In3Ga2P2Bi3 (R3m)

In3Ga2P2Bi3 was derived from In3Ga2P2Sb3 (R3m; itself made from InSb by substitution) by replacing Sb by Bi.

How was it computed?
VASP relaxed the cell in r2SCAN, with PBE PAW potentials (P, Ga_d, In_d, Bi_d), a 450 eV cutoff, Gaussian smearing of 0.1 eV. A copy was also relaxed with PBEsol (VASP) and the machine-learned potential PET-OMat-S.

Computing times, on virtual CPUs of a shared Intel Xeon server
Method | k-points | One run
r2SCAN (VASP) | 9×9×9 | 4 min on 12 CPUs
PBEsol (VASP) | 9×9×9 | 3.3 min on 6 CPUs
TASK (VASP) | 9×9×9 | 23 min on 8 CPUs
HSE06 (VASP) | 8×8×8 | 2.8 h on 16 CPUs
PET-OMat-S | n/a | under 1 s on 1 CPU
One run is the wall time to compute the 10-atom cell from scratch, at fixed geometry with those k-points, plus any analysis of its bands, orbitals and charges, which differs between methods. HSE06 (VASP) takes its exact exchange from every second k-point along each axis.

The formation energy's elemental references include orthorhombic P. The density of states is a broadened average over interpolated bands, and can be 20% or more from the value at the Fermi level itself.

Where are the atoms?
The crystal is trigonal (R3m). Its primitive cell in POSCAR format:
In3Ga2P2Bi3
1.0
-4.4028 0 0
2.2014 -3.813 0
2.2014 1.271 18.2757
P Ga In Bi
2 2 3 3
Direct
0.8912 0.9456 0.8368
0.103 0.5515 0.6545
0.4167 0.2083 0.625
0.7957 0.3979 0.1936
0.9837 0.9919 0.9756
0.1966 0.5983 0.795
0.6038 0.8019 0.4056
0.3155 0.1577 0.4732
0.4976 0.7488 0.2464
0.6963 0.3481 0.0444

What does the calculation predict?
Formation energy (eV/atom): r2SCAN gives −0.065, PBEsol gives 0.044, PET-OMat-S gives 0.026
Volume per atom (Å³): r2SCAN gives 30.68, PBEsol gives 30.22, PET-OMat-S gives 32.01
Bulk modulus (GPa): PET-OMat-S gives 38
Density of states at E_F (states/eV per atom): r2SCAN gives 0.12, PBEsol gives 0.16

It has no band gap in r2SCAN. It has none in HSE06 either.

What is known of its stability?
At 0 K, PET-OMat-S finds a vibration that is very soft or unstable.